Ag6O2ClBr (P4/mmm)

This crystal was modelled from Li6O2ClBr (P4/mmm; itself made from Na3OCl by substitution) by replacing Li by Ag.

Method
We optimised the atoms and lattice with plane-wave PBE in VASP, keeping the symmetry. For comparison we relaxed it with the machine-learned potential SevenNet-0.

Computing times, on virtual CPUs of a shared server
Method | k-points | One run
PBE (VASP) | 7×7×4 | 3.8 min on 1 CPU
r2SCAN (VASP) | 7×7×4 | 6.2 min on 2 CPUs
SevenNet-0 | n/a | under 1 s on 1 CPU
One run is the wall time to compute the 10-atom cell from scratch, at fixed geometry with those k-points, plus any analysis of its bands, orbitals and charges, which differs between methods.

A machine-learned potential finds that this structure, once disturbed, distorts and gains at least 49 meV per atom. The density of states is a broadened average over interpolated bands, and can be 20% or more from the value at the Fermi level itself. The orbitals' densities at the program's own Fermi level add up to more than the PBE density of states. Two such values in three are over 10% too low, and some by half. The formation energy's elemental references include the Br2 molecule.

Structure
data_Ag6O2ClBr
_symmetry_space_group_name_H-M 'P4/mmm'
_symmetry_Int_Tables_number 123
_cell_length_a 4.554
_cell_length_b 4.554
_cell_length_c 9.088
_cell_angle_alpha 90
_cell_angle_beta 90
_cell_angle_gamma 90
loop_
_atom_site_label
_atom_site_fract_x
_atom_site_fract_y
_atom_site_fract_z
Ag1 0 0 0
Ag2 0 0.5 0.26
Ag3 0 0 0.5
O1 0 0 0.2523
Cl1 0.5 0.5 0.5
Br1 0.5 0.5 0

Stability
At 0 K, SevenNet-0 finds it unstable, with imaginary vibration in a supercell of 40 atoms (down to 27i cm⁻¹).

Properties
Property | Method and value
Formation energy (eV/atom) | PBE gives −0.132, SevenNet-0 gives −0.228
Volume per atom (Å³) | PBE gives 18.84, SevenNet-0 gives 18.13
Density of states at E_F (states/eV per atom) | PBE gives 0.15

It has no band gap in PBE, and the states at the Fermi level are mainly Ag d and O p.